Computed properties of TiPtS3Te (P3m1)

This crystal was modelled from ZrPtS3Te (P3m1; itself made from PtS2 by substitution) by replacing Zr by Ti.

Our DFT code relaxed the cell in r2SCAN+D3(BJ), with our DFT code's soft PAW datasets, plane waves to 500 eV, Gaussian smearing of 0.1 eV. A copy was also relaxed with the hybrid HSE06+D3(BJ) (our DFT code), rVV10 (our DFT code) and LDA (VASP).

Computing times, on virtual CPUs of a shared AMD EPYC server
Method | k-points | One run
r2SCAN+D3(BJ) (our DFT code) | 11×11×3 | 45 s on 1 CPU
rVV10 (our DFT code) | 11×11×3 | 36 s on 1 CPU
LDA (VASP) | 11×11×3 | not given
v2-sregTM (VASP) | 11×11×3 | not given
r2SCAN (GPAW) | 11×11×3 | not given
HSE06+D3(BJ) (our DFT code) | 10×10×3 | 55 s on 4 CPUs
One run is the wall time to compute the 6-atom cell from scratch, at fixed geometry with those k-points, plus any analysis of its bands, orbitals and charges, which differs between methods.

The formation energy's elemental references include the S8 molecule. HSE06+D3(BJ) (our DFT code): In tests on layered crystals, this functional made a layer's own lattice about 1% too small, and put the layers about 3% too close. HSE06+D3(BJ) tends to make a metal's bands too wide and its moments too large, so a GGA is often nearer to measurement. The density of states is a broadened average over interpolated bands, and can be 20% or more from the value at the Fermi level itself.

Property | r2SCAN+D3(BJ) | HSE06+D3(BJ) | rVV10 | LDA
Formation energy (eV/atom) | −0.932 | −0.933 | −0.827 | −0.859
Volume per atom (Å³) | 20.99 | 19.68 | 21.60 | 19.37
Bulk modulus (GPa) | n/a | 50 | 43 | n/a
Density of states at E_F (states/eV per atom) | 0.36 | 0.20 | 0.51 | 0.49
Shear modulus (GPa) | n/a | 32 | 22 | n/a
Highest phonon at Γ (cm⁻¹) | 343 | 369 | 311 | n/a

It has no band gap in r2SCAN+D3(BJ), and the states at the Fermi level are mainly Ti d and S p. It has none in HSE06+D3(BJ) either.

At 0 K, r2SCAN+D3(BJ) finds no imaginary vibration at the zone centre.

The crystal is trigonal (P3m1). Its primitive cell in extended XYZ format, in Å:
6
Lattice="-1.8009 3.1193 0 -1.8009 -3.1193 0 0 0 11.2091" pbc="T T T"
S -1.801 1.04 1.22
S 0 0 9.775
S -1.801 1.04 7.078
Ti -1.801 -1.04 11.084
Te 0 0 4.258
Pt -1.801 -1.04 5.817